Relaxed structures: Cs2SnBrI5

In Cs2SnBrI5, every Sn atom was replaced by Si, Ti or Pb. Each began in the structure of Cs2SnBrI5, and the atoms and the lattice relaxed within its symmetry.

Cs2TiBrI5 (I4mm), relaxed in r2SCAN:
{"group": "I4mm", "cell": {"a": 8.196, "c": 11.438}, "sites": [["Br", "2a", 0, 0, 0.7766], ["Cs", "4b", 0, 0.5, 0.249], ["I", "2a", 0, 0, 0.2369], ["I", "8c", 0.2395, 0.2395, 0.9986], ["Ti", "2a", 0, 0, 0.9941]]}

Cs2TiBrI5 (I4mm), relaxed in PBEsol:
{"group": "I4mm", "cell": {"a": 7.98, "c": 11.168}, "sites": [["Br", "2a", 0, 0, 0.7726], ["Cs", "4b", 0, 0.5, 0.2491], ["I", "2a", 0, 0, 0.2401], ["I", "8c", 0.2433, 0.2433, 0.9989], ["Ti", "2a", 0, 0, 0.9935]]}

Cs2PbBrI5 (I4mm), unstable to distortion according to a learned potential, relaxed in r2SCAN:
{"group": "I4mm", "cell": {"a": 8.309, "c": 11.87}, "sites": [["Br", "2a", 0, 0, 0.7641], ["Cs", "4b", 0, 0.5, 0.249], ["I", "2a", 0, 0, 0.2501], ["I", "8c", 0.2466, 0.2466, 0.4977], ["Pb", "2a", 0, 0, 0.9971]]}

Cs2PbBrI5 (I4mm), unstable to distortion according to a learned potential, relaxed in PBEsol:
{"group": "I4mm", "cell": {"a": 8.038, "c": 11.789}, "sites": [["Br", "2a", 0, 0, 0.7624], ["Cs", "4b", 0, 0.5, 0.2491], ["I", "2a", 0, 0, 0.251], ["I", "8c", 0.2391, 0.2391, 0.4978], ["Pb", "2a", 0, 0, 0.9973]]}
